Relaxed structures: HoOs2Sn2

In HoOs2Sn2, every Sn atom was replaced by Al, Ge, In or Pb. Each began in the structure of HoOs2Sn2, and the atoms and the lattice relaxed within its symmetry.

HoOs2Pb2 (I4/mmm), held on the lattice of HoOs2Sn2, spin-polarized, relaxed in PBEsol:
{"group": "I4/mmm", "cell": {"a": 4.4, "c": 10.894}, "sites": [["Ho", "2a", 0, 0, 0], ["Os", "4d", 0, 0.5, 0.25], ["Pb", "4e", 0, 0, 0.3763]]}
